Relaxed structures: PtNi4In

In PtNi4In, every Ni atom was replaced by Co, Cu, Ag or Au. Each began in the structure of PtNi4In, and the atoms and the lattice relaxed within its symmetry.

PtCu4In (P-6m2), held on the lattice of PtNi4In, relaxed in PBEsol (VASP):
{"group": "P-6m2", "cell": {"a": 4.196, "c": 5.048}, "sites": [["Cu", "1c", "1/3", "2/3", 0], ["Cu", "1f", "2/3", "1/3", 0.5], ["Cu", "2g", 0, 0, 0.2447], ["In", "1d", "1/3", "2/3", 0.5], ["Pt", "1e", "2/3", "1/3", 0]]}
